Relaxed structures: BaSrHfTiO6

In BaSrHfTiO6, every Hf atom was replaced by Zr or Sn. Each began in the structure of BaSrHfTiO6, and the atoms and the lattice relaxed within its symmetry.

BaSrHfTiO6 (Pmm2), relaxed in TPSS (VASP):
{"group": "Pmm2", "cell": {"a": 5.722, "b": 5.725, "c": 4.112}, "sites": [["Ba", "1b", 0, 0.5, 0.0026], ["Hf", "1d", 0.5, 0.5, 0.4964], ["O", "1a", 0, 0, 0.9801], ["O", "1d", 0.5, 0.5, 0.9932], ["O", "4i", 0.2464, 0.2407, 0.4863], ["Sr", "1c", 0.5, 0, 0.0167], ["Ti", "1a", 0, 0, 0.5256]]}

BaSrZrTiO6 (Pmm2), relaxed in LDA (VASP):
{"group": "Pmm2", "cell": {"a": 5.642, "b": 5.65, "c": 4.095}, "sites": [["Ba", "1b", 0, 0.5, 0.007], ["O", "1a", 0, 0, 0.9749], ["O", "1d", 0.5, 0.5, 0.9936], ["O", "4i", 0.2441, 0.2389, 0.4796], ["Sr", "1c", 0.5, 0, 0.034], ["Ti", "1a", 0, 0, 0.5319], ["Zr", "1d", 0.5, 0.5, 0.5]]}

BaSrZrTiO6 (Pmm2), relaxed in TPSS (VASP):
{"group": "Pmm2", "cell": {"a": 5.739, "b": 5.744, "c": 4.15}, "sites": [["Ba", "1b", 0, 0.5, 0.0049], ["O", "1a", 0, 0, 0.9764], ["O", "1d", 0.5, 0.5, 0.993], ["O", "4i", 0.2448, 0.2395, 0.4831], ["Sr", "1c", 0.5, 0, 0.0257], ["Ti", "1a", 0, 0, 0.5292], ["Zr", "1d", 0.5, 0.5, 0.4982]]}

BaSrZrTiO6 (Pmm2), relaxed in PBE (CP2K):
{"group": "Pmm2", "cell": {"a": 5.77, "b": 5.775, "c": 4.222}, "sites": [["Ba", "1b", 0, 0.5, 0.0073], ["O", "1a", 0, 0, 0.9647], ["O", "1d", 0.5, 0.5, 0.9918], ["O", "4i", 0.2446, 0.2392, 0.4806], ["Sr", "1c", 0.5, 0, 0.0351], ["Ti", "1a", 0, 0, 0.5376], ["Zr", "1d", 0.5, 0.5, 0.501]]}

BaSrSnTiO6 (Pmm2), relaxed in LDA (VASP):
{"group": "Pmm2", "cell": {"a": 5.603, "b": 5.627, "c": 4.02}, "sites": [["Ba", "1b", 0, 0.5, 0.0014], ["O", "1a", 0, 0, 0.9824], ["O", "1d", 0.5, 0.5, 0.9933], ["O", "4i", 0.2468, 0.2395, 0.4877], ["Sn", "1d", 0.5, 0.5, 0.4948], ["Sr", "1c", 0.5, 0, 0.0127], ["Ti", "1a", 0, 0, 0.5243]]}

BaSrSnTiO6 (Pmm2), relaxed in TPSS (VASP):
{"group": "Pmm2", "cell": {"a": 5.697, "b": 5.717, "c": 4.079}, "sites": [["Ba", "1b", 0, 0.5, 0.0006], ["O", "1a", 0, 0, 0.9833], ["O", "1d", 0.5, 0.5, 0.9937], ["O", "4i", 0.2474, 0.2403, 0.489], ["Sn", "1d", 0.5, 0.5, 0.495], ["Sr", "1c", 0.5, 0, 0.0096], ["Ti", "1a", 0, 0, 0.5215]]}
